Hexagonal SrCdP from first principles

This crystal was derived from SrInAs (P-6m2; itself made from BaSi2 by substitution) by replacing As by P, then replacing In by Cd.

Method
Structure relaxed by PBE in the program GPAW. Relaxed separately: the machine-learned potential PET-OMat-S.

Computing times, on virtual CPUs of a shared server
Method | k-points | One run
PBE (GPAW) | 10×10×9 | 55 s on 2 CPUs
PET-OMat-S | n/a | under 1 s on 1 CPU
One run is the wall time to compute the 3-atom cell from scratch, at fixed geometry with those k-points, plus any analysis of its bands, orbitals and charges, which differs between methods.

A machine-learned potential finds that this structure, once disturbed, distorts and gains at least 74 meV per atom. The density of states is a broadened average over interpolated bands, and can be 20% or more from the value at the Fermi level itself. The formation energy's elemental references include orthorhombic P. The Fermi velocity is from interpolated bands, which at times puts it 10 to 20% too low.

Properties
Property | Method and value
Formation energy (eV/atom) | PBE gives −0.557, PET-OMat-S gives −0.552
Volume per atom (Å³) | PBE gives 26.02, PET-OMat-S gives 26.15
Density of states at E_F (states/eV per atom) | PBE gives 0.59
Mean Fermi velocity (10⁵ m/s) | PBE gives 4.7

It has no band gap in PBE.

Stability
At 0 K, PET-OMat-S finds almost no stiffness against one strain.

Structure
The crystal is hexagonal (P-6m2). Its primitive cell in POSCAR format:
SrCdP
1.0
4.4779 0 0
-2.2389 3.8779 0
0 0 4.4944
P Sr Cd
1 1 1
Direct
0.6667 0.3333 0.5
0 0 0
0.3333 0.6667 0.5